Computed properties of Y2PdMn3In4 (P-4m2)

This crystal was built from Y2PdCu3Ga4 (P-4m2) by replacing Cu by Mn, then replacing Ga by In.

We optimised the atoms and lattice with plane-wave r2SCAN in our DFT code, keeping the symmetry. For comparison we relaxed it with the hybrid HSE06 (our DFT code) and PBEsol (our DFT code).

Computing times, on virtual CPUs of a shared AMD EPYC server
Method | k-points | One run
r2SCAN (our DFT code) | 9×9×3 | 3.4 min on 1 CPU
PBEsol (our DFT code) | 9×9×3 | 2 min on 1 CPU
r2SCAN (our DFT code, second run) | 9×9×3 | 2.2 min on 1 CPU
HSE06 (our DFT code) | 9×9×3 | 2.2 min on 16 CPUs
HSE12 (our DFT code) | 9×9×3 | 5.8 min on 16 CPUs
PBEsol+DMFT (w2dynamics) | 8×8×4 | not given
One run is the wall time to compute the 10-atom cell from scratch, at fixed geometry with those k-points, plus any analysis of its bands, orbitals and charges, which differs between methods. DMFT's k-points and times are for primitive cells, which can have fewer atoms, and one run covers its bands and all the iterations of its loop.

A machine-learned potential finds that this structure, once disturbed, distorts and gains at least 43 meV per atom. r2SCAN tends to overstate a metal's moments. The formation energy's elemental references include antiferromagnetic fcc Mn. HSE06 tends to make a metal's bands too wide and its moments too large, so a GGA is often nearer to measurement. The density of states is a broadened average over interpolated bands, and can be 20% or more from the value at the Fermi level itself. Bulk Y2PdMn3In4 was computed with parallel spins. At its relaxed geometry under PBEsol, the lower of two antiparallel starts ends within 15 meV per magnetic atom, so the true order is left open.

Tetragonal, P-4m2 (No. 115), with a = 4.289 Å, c = 12.070 Å
Mn 1b (1/2, 1/2, 0), 2g (1/2, 0, 0.3557)
In 1c (1/2, 1/2, 1/2), 1d (0, 0, 1/2), 2g (1/2, 0, 0.1404)
Y 2g (0, 1/2, 0.2551)
Pd 1a (0, 0, 0)

At 0 K, r2SCAN finds it unstable against strain.

Property | r2SCAN | HSE06 | PBEsol
Formation energy (eV/atom) | −0.286 | −0.299 | −0.041
Spin moment per atom (μB) | 1.23 | 1.28 | 1.05
Volume per atom (Å³) | 22.21 | 22.76 | 20.87
Density of states at E_F (states/eV per atom) | 0.53 | 0.40 | 0.78
Highest phonon at Γ (cm⁻¹) | n/a | n/a | 259

It has no band gap in r2SCAN. It has none in HSE06 or HSE12 either. OFR2 in the program VASP has no result, as it failed a test of convergence. Dynamical mean-field theory (PBEsol+DMFT in w2dynamics; U = 6 eV and J = 0.76 eV on Mn d; U = 5.1 eV and J = 0.7 eV on Pd d) describes the paramagnet at 600 K. Such results depend on U and J. The paramagnet is a bad metal, in which d electrons of Mn scatter too strongly to form quasiparticles, so it has no mass enhancement. It has unscreened d moments of up to 3.8 μB.